Crystal record: Sc3Ni2Cd (P4/mmm)

Sc3Ni2Cd was built from Sc3Cu2Zn (P4/mmm) by replacing Zn by Hg, then replacing Cu by Ni, then replacing Hg by Cd.

Method
Our DFT code relaxed the cell in r2SCAN, with our DFT code's soft PAW datasets, plane waves to 500 eV, Gaussian smearing of 0.1 eV. A copy was also relaxed with the hybrid HSE06 (our DFT code), PBEsol (our DFT code) and the machine-learned potential PET-OMat-S.

Computing times, on virtual CPUs of a shared AMD EPYC server
Method | k-points | One run
r2SCAN (our DFT code) | 12×12×4 | 49 s on 1 CPU
r2SCAN (VASP) | 12×12×4 | not given
PBEsol (our DFT code) | 12×12×4 | 35 s on 1 CPU
LAK (VASP) | 12×12×4 | not given
MS1 (VASP) | 12×12×4 | not given
HSE06 (our DFT code) | 10×10×3 | 41 s on 4 CPUs
HSEsol (our DFT code) | 10×10×3 | 40 s on 4 CPUs
PET-OMat-S | n/a | under 1 s on 1 CPU
One run is the wall time to compute the 6-atom cell from scratch, at fixed geometry with those k-points, plus any analysis of its bands, orbitals and charges, which differs between methods.

The properties listed below are for a state with no moment on Ni. HSE06 tends to make a metal's bands too wide and its moments too large, so a GGA is often nearer to measurement. The density of states is a broadened average over interpolated bands, and can be 20% or more from the value at the Fermi level itself.

Structure
data_Sc3Ni2Cd
_symmetry_space_group_name_H-M 'P4/mmm'
_symmetry_Int_Tables_number 123
_cell_length_a 3.194
_cell_length_b 3.194
_cell_length_c 10.373
_cell_angle_alpha 90
_cell_angle_beta 90
_cell_angle_gamma 90
loop_
_atom_site_label
_atom_site_fract_x
_atom_site_fract_y
_atom_site_fract_z
Sc1 0 0 0
Sc2 0 0 0.2965
Ni1 0.5 0.5 0.1523
Cd1 0.5 0.5 0.5

Stability
At 0 K, PBEsol finds no imaginary vibration at the zone centre.

Properties
Property | r2SCAN | HSE06 | PBEsol | PET-OMat-S
Formation energy (eV/atom) | −0.435 | −0.448 | −0.442 | −0.440
Volume per atom (Å³) | 17.64 | 17.86 | 17.17 | 18.01
Bulk modulus (GPa) | 94 | 88 | 97 | 85
Density of states at E_F (states/eV per atom) | 0.71 | 0.52 | 0.75 | n/a
Shear modulus (GPa) | 36 | 50 | 36 | 39
Debye temperature from elasticity (K) | 322 | 378 | 320 | 335
Highest phonon at Γ (cm⁻¹) | n/a | 284 | 265 | 256

It has no band gap in r2SCAN, and the states at the Fermi level are mainly Sc d and Ni d. It has none in HSE06 or HSEsol either.